Relaxed structures: In2Te2S

In a sheet of In2Te2S, every In atom was replaced by Ga or Sb. Each began in the structure of In2Te2S, and the atoms and the in-plane lattice relaxed within its symmetry.

A sheet of In2Te2S, unstable to distortion according to a learned potential, relaxed in PBE (GPAW):
5
Lattice="2.0459 3.5436 0 -4.1144 0.0131 0 0 0 19.4652" pbc="T T F"
Te -0.021 2.374 6.407
In -2.082 1.202 8.011
S 0 0 9.733
In 0.014 2.354 11.454
Te -2.048 1.182 13.058

A sheet of Ga2Te2S, unstable to distortion according to a learned potential, relaxed in PBE (GPAW):
5
Lattice="1.9063 3.3018 0 -3.8125 0 0 0 0 19.2762" pbc="T T F"
Te 0 2.201 6.443
Ga -1.906 1.101 8.055
S 0 0 9.638
Ga 0 2.201 11.221
Te -1.906 1.101 12.833

A sheet of Sb2Te2S, relaxed in PBE (GPAW):
5
Lattice="2.0874 3.6155 0 -4.1751 0.0002 0 0 0 19.5991" pbc="T T F"
Te 0 2.41 6.358
Sb -2.088 1.205 8.113
S 0 0 9.8
Sb 0 2.41 11.486
Te -2.088 1.205 13.241

A sheet of Ga2Te2S, held on the lattice of In2Te2S, relaxed in PBE (GPAW):
5
Lattice="2.0437 3.5397 0 -4.1202 0.019 0 0 0 19.4652" pbc="T T F"
Te -0.206 2.479 6.724
Ga -2.301 1.328 8.081
S 0 0 9.733
Ga 0.224 2.231 11.385
Te -1.87 1.08 12.741
